Relaxed structures: GeSb2Te4

Films of GeSb2Te4 were cut with (0001) or (10-11) faces. Each has the bulk's composition, and bare surfaces. Indices refer to the conventional cell of the ordered crystal (R-3m). The in-plane lattice was held at the bulk's, and all atoms relaxed.

The (0001) surface of GeSb2Te4 (R-3m), 12.9 Å film, relaxed in PBEsol:
7
Lattice="4.2447 0 0 -2.1223 3.676 0 0 0 23.9887" pbc="T T F"
Sb 0 2.451 6.588
Te 2.122 1.225 8.266
Te 0 0 10.365
Ge 0 2.451 11.994
Te 2.122 1.225 13.624
Te 0 0 15.723
Sb 0 2.451 17.4

The (10-11) surface of GeSb2Te4 (R-3m), 11.0 Å film, relaxed in PBEsol:
21
Lattice="4.2447 0 0 -2.1223 12.9972 0 0 0 23.4634" pbc="T T F"
Te 0 4.424 6.13
Te 2.122 12.235 6.935
Sb 2.122 5.748 7.458
Ge 2.122 0.267 8.305
Sb 0 7.942 8.661
Te 0 2.213 9.113
Te 2.122 9.694 9.57
Te 2.122 4.236 9.998
Te 0 11.954 10.654
Sb 0 6.307 11.106
Ge 0 0.693 11.732
Sb 2.122 8.077 12.357
Te 2.122 2.43 12.81
Te 0 10.147 13.466
Te 0 4.69 13.893
Te 2.122 12.17 14.351
Sb 2.122 6.442 14.803
Ge 2.122 1.119 15.159
Sb 0 8.635 16.006
Te 0 2.148 16.529
Te 2.122 9.959 17.333
